Computed properties of WSi3O8 (C222)

WSi3O8 was derived from WO2 (P42/mnm) by relaxing it anew from the anatase structure, then replacing 75% of the W by Si in an ordered pattern.

Method
The geometry is from PBEsol (Quantum ESPRESSO, 50 Ry cutoff) under symmetry constraints. Values from the machine-learned potential CHGNet 0.3.0 and SOGGA11 (VASP) follow a separate relaxation.

Computing times, on virtual CPUs of a shared Intel Xeon server
Method | k-points | One run
PBEsol (Quantum ESPRESSO) | 6×6×5 | 3 min on 2 CPUs
SOGGA11 (VASP) | 6×6×5 | not given
r2SCAN (VASP) | 6×6×5 | not given
RPA@r2SCAN (VASP) | n/a | not given
CHGNet 0.3.0 | n/a | under 1 s on 1 CPU
One run is the wall time to compute the 12-atom cell from scratch, at fixed geometry with those k-points, plus any analysis of its bands, orbitals and charges, which differs between methods. The RPA's time for a cell covers about twenty starts of its program, on the primitive cell and several k-meshes, which count as one run.

SOGGA11 is a GGA of the Minnesota family, which keeps the gradient expansion to second order and was otherwise fitted to molecules. The density of states is a broadened average over interpolated bands, and can be 20% or more from the value at the Fermi level itself.

Structure
data_WSi3O8
_symmetry_space_group_name_H-M 'C222'
_symmetry_Int_Tables_number 21
_cell_length_a 5.106
_cell_length_b 8.832
_cell_length_c 5.126
_cell_angle_alpha 90
_cell_angle_beta 90
_cell_angle_gamma 90
loop_
_atom_site_label
_atom_site_fract_x
_atom_site_fract_y
_atom_site_fract_z
Si1 0.25 0.75 0.2424
W1 0 0 0.5
Si2 0 0.5 0
O1 0.2399 0.5481 0.2335
O2 0 0.2291 0.5
O3 0 0.289 0

Properties
Formation energy (eV/atom): PBEsol gives −2.280, SOGGA11 gives −1.850
Volume per atom (Å³): PBEsol gives 9.63, CHGNet 0.3.0 gives 9.99, SOGGA11 gives 9.64
Bulk modulus (GPa): CHGNet 0.3.0 gives 189
Density of states within 0.4 eV of E_F (states/eV per atom): PBEsol gives 0.47, SOGGA11 gives 0.47

It has no band gap in PBEsol, and the states at the Fermi level are mainly W d.

Stability
At 0 K, CHGNet 0.3.0 finds no imaginary vibration at the zone centre. The RPA's numerical error is about 5 meV per atom in a crystal with a clear gap and 15 in one without, or at times three times that, so it doesn't resolve smaller differences. In RPA@r2SCAN (VASP), at the PBEsol geometry and so with some strain energy, this crystal's formation energy from the elements is −2.364 eV/atom.